Pb4CdTe2S3 (Immm)

This crystal was built from Pb4SnSe5 (Immm) by replacing Sn by Cd, then replacing Se by Te, then replacing 60% of the Te by S in an ordered pattern.

How was it computed?
Structure relaxed by HSE06 in the program VASP. Relaxed separately: r2SCAN (VASP) and the machine-learned potential MACE-MPA-0.

Computing times, on virtual CPUs of a shared Intel Xeon server
Method | k-points | One run
HSE06 (VASP) | 3×3×3 | 4.5 min on 16 CPUs
r2SCAN (VASP) | 6×6×6 | 3.4 min on 4 CPUs
SCAN (VASP) | 6×6×6 | 11 min on 2 CPUs
MACE-MPA-0 | n/a | under 1 s on 1 CPU
One run is the wall time to compute the 10-atom cell from scratch, at fixed geometry with those k-points, plus any analysis of its bands, orbitals and charges, which differs between methods. Semilocal runs correct the energies, forces and stresses of HSE06 (VASP) for a coarse k-mesh, and a single run's time leaves them out.

A machine-learned potential finds that this structure, once disturbed, distorts and gains at least 16 meV per atom. Spin-orbit coupling is left out of the properties listed below, though the crystal holds Pb and Te. The formation energy's elemental references include the S8 molecule. The HSE06 k-mesh is coarse, which can put its gap about 0.1 eV off.

What does the calculation predict?
Property | Method and value
Band gap (eV) | HSE06 gives 0.79, r2SCAN gives 0.66
Formation energy (eV/atom) | HSE06 gives −0.467, r2SCAN gives −0.552, MACE-MPA-0 gives −0.443
Volume per atom (Å³) | HSE06 gives 28.76, r2SCAN gives 28.89, MACE-MPA-0 gives 29.61
Harmonic-mean electron mass (m_e) | r2SCAN gives 0.200

In HSE06 the gap is nearly direct. PBEsol in the program VASP disagrees on the band gap, giving 0.20 eV. AM05 in the program Quantum ESPRESSO disagrees on the band gap, giving 0.36 eV. LMBJ in the program VASP has no result, as it failed a test of convergence.

What is known of its stability?
At 0 K, MACE-MPA-0 finds it unstable, with imaginary vibration at the zone centre (down to 84i cm⁻¹).

Where are the atoms?
Orthorhombic, Immm (No. 71), with a = 4.270 Å, b = 6.274 Å, c = 21.469 Å
S 2d (0, 1/2, 0), 4j (0, 1/2, 0.1995)
Te 4j (1/2, 0, 0.0942)
Cd 2a (0, 0, 0)
Pb 4i (0, 0, 0.2112), 4i (0, 0, 0.4066)